Relaxed structures: BAs

In BAs, one B atom in 27 was replaced by P, Fe or Au. All runs used one cell of 54 atoms, in which the atoms and the lattice relaxed.

P substituting for B in BAs (F-43m), 1 in 27, relaxed in r2SCAN (our DFT code):
{"group": "F-43m", "cell": {"a": 14.431}, "sites": [["As", "4d", 0.25, 0.25, 0.75], ["As", "16e", 0.0832, 0.0832, 0.4168], ["As", "16e", 0.0929, 0.0929, 0.0929], ["As", "24g", 0.0834, 0.25, 0.25], ["As", "48h", 0.0833, 0.0833, 0.7498], ["B", "16e", 0.1665, 0.1665, 0.3335], ["B", "16e", 0.1667, 0.1667, 0.6667], ["B", "24f", 0, 0, 0.3335], ["B", "48h", 0.0009, 0.1681, 0.8319], ["P", "4a", 0, 0, 0]]}

P substituting for B in BAs (F-43m), 1 in 27, relaxed in PBEsol (our DFT code):
{"group": "F-43m", "cell": {"a": 14.381}, "sites": [["As", "4d", 0.25, 0.25, 0.75], ["As", "16e", 0.0832, 0.0832, 0.4168], ["As", "16e", 0.0931, 0.0931, 0.0931], ["As", "24g", 0.0835, 0.25, 0.25], ["As", "48h", 0.0833, 0.0833, 0.7497], ["B", "16e", 0.1665, 0.1665, 0.3335], ["B", "16e", 0.1667, 0.1667, 0.6667], ["B", "24f", 0, 0, 0.3335], ["B", "48h", 0.0011, 0.1681, 0.8319], ["P", "4a", 0, 0, 0]]}

P substituting for B in BAs (F-43m), 1 in 27, relaxed in BEEF-vdW (VASP):
{"group": "F-43m", "cell": {"a": 14.565}, "sites": [["As", "4d", 0.25, 0.25, 0.75], ["As", "16e", 0.0833, 0.0833, 0.4167], ["As", "16e", 0.0933, 0.0933, 0.0933], ["As", "24g", 0.0834, 0.25, 0.25], ["As", "48h", 0.0833, 0.0833, 0.7498], ["B", "16e", 0.1665, 0.1665, 0.3335], ["B", "16e", 0.1667, 0.1667, 0.6667], ["B", "24f", 0, 0, 0.3334], ["B", "48h", 0.0008, 0.1681, 0.8318], ["P", "4a", 0, 0, 0]]}

P substituting for B in BAs (F-43m), 1 in 27, relaxed in r2SCAN+rVV10 (our DFT code):
{"group": "F-43m", "cell": {"a": 14.402}, "sites": [["As", "4d", 0.25, 0.25, 0.75], ["As", "16e", 0.0832, 0.0832, 0.4168], ["As", "16e", 0.0929, 0.0929, 0.0929], ["As", "24g", 0.0834, 0.25, 0.25], ["As", "48h", 0.0833, 0.0833, 0.7498], ["B", "16e", 0.1665, 0.1665, 0.3335], ["B", "16e", 0.1667, 0.1667, 0.6667], ["B", "24f", 0, 0, 0.3335], ["B", "48h", 0.0009, 0.1681, 0.8319], ["P", "4a", 0, 0, 0]]}

Fe substituting for B in BAs (F-43m), 1 in 27, spin-polarized, relaxed in r2SCAN (our DFT code):
{"group": "F-43m", "cell": {"a": 14.42}, "sites": [["As", "4d", 0.25, 0.25, 0.75], ["As", "16e", 0.0833, 0.0833, 0.4167], ["As", "16e", 0.0887, 0.0887, 0.0887], ["As", "24g", 0.0833, 0.25, 0.25], ["As", "48h", 0.0832, 0.0832, 0.75], ["B", "16e", 0.1665, 0.1665, 0.6665], ["B", "16e", 0.1666, 0.1666, 0.3334], ["B", "24f", 0, 0, 0.3333], ["B", "48h", 0, 0.1678, 0.8322], ["Fe", "4a", 0, 0, 0]]}

Fe substituting for B in BAs (F-43m), 1 in 27, spin-polarized, relaxed in PBEsol (our DFT code):
{"group": "F-43m", "cell": {"a": 14.363}, "sites": [["As", "4d", 0.25, 0.25, 0.75], ["As", "16e", 0.0833, 0.0833, 0.4167], ["As", "16e", 0.0882, 0.0882, 0.0882], ["As", "24g", 0.0834, 0.25, 0.25], ["As", "48h", 0.0832, 0.0832, 0.75], ["B", "16e", 0.1665, 0.1665, 0.6665], ["B", "16e", 0.1666, 0.1666, 0.3334], ["B", "24f", 0, 0, 0.3333], ["B", "48h", 0.0002, 0.1677, 0.8323], ["Fe", "4a", 0, 0, 0]]}

Fe substituting for B in BAs (F-43m), 1 in 27, spin-polarized, relaxed in BEEF-vdW (VASP):
{"group": "F-43m", "cell": {"a": 14.549}, "sites": [["As", "4d", 0.25, 0.25, 0.75], ["As", "16e", 0.0833, 0.0833, 0.4167], ["As", "16e", 0.0886, 0.0886, 0.0886], ["As", "24g", 0.0833, 0.25, 0.25], ["As", "48h", 0.0832, 0.0832, 0.75], ["B", "16e", 0.1666, 0.1666, 0.6666], ["B", "16e", 0.1666, 0.1666, 0.3334], ["B", "24f", 0, 0, 0.3333], ["B", "48h", 0, 0.1678, 0.8322], ["Fe", "4a", 0, 0, 0]]}

Fe substituting for B in BAs (F-43m), 1 in 27, spin-polarized, relaxed in r2SCAN+rVV10 (our DFT code):
{"group": "F-43m", "cell": {"a": 14.391}, "sites": [["As", "4d", 0.25, 0.25, 0.75], ["As", "16e", 0.0833, 0.0833, 0.4167], ["As", "16e", 0.0887, 0.0887, 0.0887], ["As", "24g", 0.0833, 0.25, 0.25], ["As", "48h", 0.0832, 0.0832, 0.75], ["B", "16e", 0.1665, 0.1665, 0.6665], ["B", "16e", 0.1666, 0.1666, 0.3334], ["B", "24f", 0, 0, 0.3333], ["B", "48h", 0, 0.1677, 0.8323], ["Fe", "4a", 0, 0, 0]]}

Au substituting for B in BAs (F-43m), 1 in 27, spin-polarized, relaxed in r2SCAN (our DFT code):
{"group": "F-43m", "cell": {"a": 14.477}, "sites": [["As", "4d", 0.25, 0.25, 0.75], ["As", "16e", 0.0833, 0.0833, 0.4167], ["As", "16e", 0.0941, 0.0941, 0.0941], ["As", "24g", 0.083, 0.25, 0.25], ["As", "48h", 0.083, 0.083, 0.7501], ["Au", "4a", 0, 0, 0], ["B", "16e", 0.1665, 0.1665, 0.6665], ["B", "16e", 0.1666, 0.1666, 0.3334], ["B", "24f", 0, 0, 0.3334], ["B", "48h", 0.0004, 0.1683, 0.1683]]}

Au substituting for B in BAs (F-43m), 1 in 27, spin-polarized, relaxed in PBEsol (our DFT code):
{"group": "F-43m", "cell": {"a": 14.425}, "sites": [["As", "4d", 0.25, 0.25, 0.75], ["As", "16e", 0.0833, 0.0833, 0.4167], ["As", "16e", 0.0944, 0.0944, 0.0944], ["As", "24g", 0.083, 0.25, 0.25], ["As", "48h", 0.083, 0.083, 0.7501], ["Au", "4a", 0, 0, 0], ["B", "16e", 0.1665, 0.1665, 0.6665], ["B", "16e", 0.1666, 0.1666, 0.3334], ["B", "24f", 0, 0, 0.3334], ["B", "48h", 0.0002, 0.1683, 0.1683]]}

Au substituting for B in BAs (F-43m), 1 in 27, spin-polarized, relaxed in BEEF-vdW (VASP):
{"group": "F-43m", "cell": {"a": 14.612}, "sites": [["As", "4d", 0.25, 0.25, 0.75], ["As", "16e", 0.0833, 0.0833, 0.4167], ["As", "16e", 0.0944, 0.0944, 0.0944], ["As", "24g", 0.083, 0.25, 0.25], ["As", "48h", 0.083, 0.083, 0.7501], ["Au", "4a", 0, 0, 0], ["B", "16e", 0.1665, 0.1665, 0.6665], ["B", "16e", 0.1666, 0.1666, 0.3334], ["B", "24f", 0, 0, 0.3334], ["B", "48h", 0.0004, 0.1683, 0.1683]]}

Au substituting for B in BAs (F-43m), 1 in 27, spin-polarized, relaxed in r2SCAN+rVV10 (our DFT code):
{"group": "F-43m", "cell": {"a": 14.447}, "sites": [["As", "4d", 0.25, 0.25, 0.75], ["As", "16e", 0.0833, 0.0833, 0.4167], ["As", "16e", 0.0941, 0.0941, 0.0941], ["As", "24g", 0.083, 0.25, 0.25], ["As", "48h", 0.083, 0.083, 0.7501], ["Au", "4a", 0, 0, 0], ["B", "16e", 0.1665, 0.1665, 0.6665], ["B", "16e", 0.1666, 0.1666, 0.3334], ["B", "24f", 0, 0, 0.3334], ["B", "48h", 0.0003, 0.1683, 0.1683]]}
